Relaxed structures: MnAu7

In MnAu7, one Mn atom in 4 was replaced by Ni or Mo. All runs used one cell of 32 atoms, in which the atoms and the lattice relaxed.

MnAu7 (C2/m), spin-polarized, relaxed in PBEsol:
{"group": "C2/m", "cell": {"a": 5.751, "b": 5.75, "c": 8.571, "beta": 109.59}, "sites": [["Au", "2b", 0, 0.5, 0], ["Au", "4i", 0.2485, 0.5, 0.497], ["Au", "8j", 0.1289, 0.2499, 0.7575], ["Mn", "2a", 0, 0, 0]]}

MnAu7 (C2/m), spin-polarized, relaxed in r2SCAN:
{"group": "C2/m", "cell": {"a": 5.817, "b": 5.819, "c": 8.667, "beta": 109.49}, "sites": [["Au", "2b", 0, 0.5, 0], ["Au", "4i", 0.2483, 0.5, 0.4962], ["Au", "8j", 0.1286, 0.25, 0.757], ["Mn", "2a", 0, 0, 0]]}

Ni substituting for Mn in MnAu7 (C2/m), 1 in 4, spin-polarized, relaxed in PBEsol:
{"group": "C2/m", "cell": {"a": 11.454, "b": 11.441, "c": 8.585, "beta": 109.5}, "sites": [["Au", "4g", 0, 0.249, 0], ["Au", "4i", 0.1256, 0, 0.5038], ["Au", "4i", 0.1264, 0.5, 0.5039], ["Au", "4i", 0.2491, 0, 0.9997], ["Au", "8j", 0.0636, 0.1241, 0.7592], ["Au", "8j", 0.0646, 0.3748, 0.7575], ["Au", "8j", 0.1245, 0.2497, 0.4983], ["Au", "8j", 0.1841, 0.1239, 0.2408], ["Au", "8j", 0.1857, 0.3746, 0.2425], ["Mn", "2b", 0, 0.5, 0], ["Mn", "4e", 0.25, 0.25, 0], ["Ni", "2a", 0, 0, 0]]}

Ni substituting for Mn in MnAu7 (C2/m), 1 in 4, spin-polarized, relaxed in r2SCAN (doubtful):
{"group": "C2/m", "cell": {"a": 11.568, "b": 11.552, "c": 8.701, "beta": 109.4}, "sites": [["Au", "4g", 0, 0.2486, 0], ["Au", "4i", 0.1258, 0, 0.5048], ["Au", "4i", 0.1265, 0.5, 0.5041], ["Au", "4i", 0.2492, 0, 0.9998], ["Au", "8j", 0.0634, 0.1237, 0.7596], ["Au", "8j", 0.0645, 0.3745, 0.7572], ["Au", "8j", 0.1244, 0.2495, 0.4979], ["Au", "8j", 0.184, 0.1236, 0.2408], ["Au", "8j", 0.1858, 0.3743, 0.2427], ["Mn", "2b", 0, 0.5, 0], ["Mn", "4e", 0.25, 0.25, 0], ["Ni", "2a", 0, 0, 0]]}

Mo substituting for Mn in MnAu7 (C2/m), 1 in 4, spin-polarized, relaxed in PBEsol:
{"group": "C2/m", "cell": {"a": 11.562, "b": 11.547, "c": 8.52, "beta": 109.86}, "sites": [["Au", "4g", 0, 0.248, 0], ["Au", "4i", 0.1248, 0.5, 0.5019], ["Au", "4i", 0.127, 0, 0.5054], ["Au", "4i", 0.2478, 0, 0.9993], ["Au", "8j", 0.0633, 0.1252, 0.7551], ["Au", "8j", 0.0646, 0.3753, 0.7592], ["Au", "8j", 0.1247, 0.2506, 0.4992], ["Au", "8j", 0.1849, 0.375, 0.2412], ["Au", "8j", 0.1865, 0.125, 0.2447], ["Mn", "2b", 0, 0.5, 0], ["Mn", "4e", 0.25, 0.25, 0], ["Mo", "2a", 0, 0, 0]]}

Mo substituting for Mn in MnAu7 (C2/m), 1 in 4, spin-polarized, relaxed in r2SCAN:
{"group": "C2/m", "cell": {"a": 11.698, "b": 11.698, "c": 8.619, "beta": 109.82}, "sites": [["Au", "4g", 0, 0.2503, 0], ["Au", "4i", 0.1256, 0.5, 0.5031], ["Au", "4i", 0.1262, 0, 0.5038], ["Au", "4i", 0.2499, 0.5, 0.0008], ["Au", "8j", 0.064, 0.3753, 0.7575], ["Au", "8j", 0.0644, 0.1258, 0.7552], ["Au", "8j", 0.1246, 0.2501, 0.4986], ["Au", "8j", 0.1853, 0.3751, 0.2432], ["Au", "8j", 0.1869, 0.1258, 0.244], ["Mn", "2b", 0, 0.5, 0], ["Mn", "4e", 0.25, 0.25, 0], ["Mo", "2a", 0, 0, 0]]}
